Relaxed structures: NiTi2O5

Films of NiTi2O5 with (001) faces were cut to different thicknesses. Each has the bulk's composition, and bare surfaces. Indices refer to the conventional cell of the ordered crystal (Cmcm). The in-plane lattice was held at the bulk's, and all atoms relaxed.

The (001) surface of NiTi2O5 (Cmcm), 4.9 Å film, spin-polarized, relaxed in HSE06:
8
Lattice="5.1439 0.0245 0 -1.3966 3.4995 0 0 0 16.6568" pbc="T T F"
O 2.905 1.159 6.325
Ti 2.571 3.054 6.645
O 0.335 0.134 6.97
Ni 1.643 0.656 8.328
O 1.714 2.713 8.328
O 0.335 0.134 9.687
Ti 2.571 3.054 10.012
O 2.905 1.159 10.332

The (001) surface of NiTi2O5 (Cmcm), 4.9 Å film, spin-polarized, relaxed in PBEsol:
8
Lattice="5.1053 -0.0029 0 -1.4049 3.5201 0 0 0 16.6568" pbc="T T F"
O 2.878 1.149 6.346
Ti 2.524 3.048 6.668
O 0.35 0.139 7.019
Ni 1.661 0.663 8.328
O 1.637 2.694 8.328
O 0.35 0.139 9.638
Ti 2.524 3.048 9.989
O 2.878 1.149 10.31

The (001) surface of NiTi2O5 (Cmcm), 4.9 Å film, spin-polarized, relaxed in r2SCAN:
8
Lattice="5.1401 0.0124 0 -1.4039 3.5177 0 0 0 16.6568" pbc="T T F"
O 2.899 1.157 6.338
Ti 2.557 3.06 6.652
O 0.346 0.138 6.989
Ni 1.653 0.66 8.328
O 1.682 2.71 8.328
O 0.346 0.138 9.668
Ti 2.557 3.06 10.005
O 2.899 1.157 10.318

The (001) surface of NiTi2O5 (Cmcm), 9.8 Å film, spin-polarized, relaxed in HSE06:
16
Lattice="5.1439 0.0245 0 -1.3966 3.4995 0 0 0 21.5774" pbc="T T F"
O 2.744 1.095 6.36
Ti 2.435 3 6.681
O 0.213 0.085 6.913
Ni 1.606 0.641 8.133
O 1.664 2.692 8.363
O 0.4 0.159 9.659
O 2.811 1.122 10.194
Ti 2.531 3.039 10.195
Ti 1.216 0.485 11.383
O 0.936 2.402 11.383
O 3.348 3.365 11.918
O 2.084 0.832 13.215
Ni 2.142 2.883 13.445
O 3.534 3.439 14.664
Ti 1.313 0.524 14.897
O 1.004 2.429 15.218

The (001) surface of NiTi2O5 (Cmcm), 9.8 Å film, spin-polarized, relaxed in PBEsol:
16
Lattice="5.1053 -0.0029 0 -1.4049 3.5201 0 0 0 21.5774" pbc="T T F"
O 2.667 1.064 6.389
Ti 2.327 2.969 6.737
O 0.167 0.066 7.019
Ni 1.586 0.633 8.149
O 1.53 2.651 8.405
O 0.408 0.163 9.653
O 2.787 1.112 10.153
Ti 2.487 3.033 10.197
Ti 1.214 0.484 11.381
O 0.913 2.405 11.425
O 3.292 3.354 11.924
O 2.17 0.866 13.172
Ni 2.114 2.884 13.428
O 3.534 3.451 14.559
Ti 1.374 0.548 14.841
O 1.034 2.453 15.188

The (001) surface of NiTi2O5 (Cmcm), 9.8 Å film, spin-polarized, relaxed in r2SCAN:
16
Lattice="5.1401 0.0124 0 -1.4039 3.5177 0 0 0 21.5774" pbc="T T F"
O 2.723 1.087 6.37
Ti 2.4 2.997 6.695
O 0.203 0.081 6.953
Ni 1.603 0.64 8.14
O 1.609 2.681 8.374
O 0.406 0.162 9.651
O 2.809 1.121 10.172
Ti 2.519 3.044 10.189
Ti 1.218 0.486 11.388
O 0.927 2.409 11.405
O 3.331 3.368 11.926
O 2.127 0.849 13.204
Ni 2.133 2.89 13.438
O 3.533 3.449 14.625
Ti 1.336 0.533 14.882
O 1.013 2.443 15.207

The (001) surface of NiTi2O5 (Cmcm), 14.8 Å film, spin-polarized, relaxed in HSE06:
24
Lattice="5.1439 0.0245 0 -1.3966 3.4995 0 0 0 26.4979" pbc="T T F"
O 2.79 1.114 6.332
Ti 2.481 3.019 6.651
O 0.259 0.103 6.889
Ni 1.65 0.659 8.114
O 1.71 2.711 8.334
O 0.451 0.18 9.635
Ti 2.598 3.065 10.142
O 2.852 1.138 10.185
Ti 1.267 0.506 11.42
O 0.985 2.421 11.396
O 3.389 3.381 11.881
O 2.026 0.808 13.249
Ni 2.068 2.854 13.249
O 3.389 3.381 14.617
Ti 1.267 0.506 15.077
O 0.985 2.421 15.102
O 2.852 1.138 16.312
Ti 2.598 3.065 16.356
O 0.451 0.18 16.863
O 1.71 2.711 18.164
Ni 1.65 0.659 18.384
O 0.259 0.103 19.609
Ti 2.481 3.019 19.847
O 2.79 1.114 20.166

The (001) surface of NiTi2O5 (Cmcm), 14.8 Å film, spin-polarized, relaxed in PBEsol:
24
Lattice="5.1053 -0.0029 0 -1.4049 3.5201 0 0 0 26.4979" pbc="T T F"
O 2.736 1.092 6.387
Ti 2.396 2.996 6.733
O 0.234 0.093 7.023
Ni 1.654 0.66 8.157
O 1.599 2.678 8.403
O 0.48 0.191 9.654
O 2.849 1.137 10.176
Ti 2.574 3.068 10.17
Ti 1.287 0.514 11.439
O 0.978 2.431 11.442
O 3.351 3.378 11.917
O 2.081 0.831 13.249
Ni 2.049 2.858 13.249
O 3.351 3.378 14.581
Ti 1.287 0.514 15.058
O 0.978 2.431 15.056
O 2.849 1.137 16.322
Ti 2.574 3.068 16.328
O 0.48 0.191 16.843
O 1.599 2.678 18.095
Ni 1.654 0.66 18.341
O 0.234 0.093 19.475
Ti 2.396 2.996 19.765
O 2.736 1.092 20.111

The (001) surface of NiTi2O5 (Cmcm), 14.8 Å film, spin-polarized, relaxed in r2SCAN:
24
Lattice="5.1401 0.0124 0 -1.4039 3.5177 0 0 0 26.4979" pbc="T T F"
O 2.777 1.108 6.348
Ti 2.455 3.019 6.671
O 0.256 0.102 6.935
Ni 1.656 0.661 8.127
O 1.664 2.703 8.351
O 0.463 0.185 9.633
Ti 2.591 3.073 10.144
O 2.857 1.14 10.172
Ti 1.276 0.509 11.429
O 0.98 2.43 11.414
O 3.377 3.387 11.898
O 2.063 0.823 13.249
Ni 2.063 2.862 13.249
O 3.377 3.387 14.6
Ti 1.276 0.509 15.069
O 0.98 2.43 15.083
O 2.857 1.14 16.326
Ti 2.591 3.073 16.354
O 0.463 0.185 16.865
O 1.664 2.703 18.147
Ni 1.656 0.661 18.37
O 0.256 0.102 19.563
Ti 2.455 3.019 19.827
O 2.777 1.108 20.15
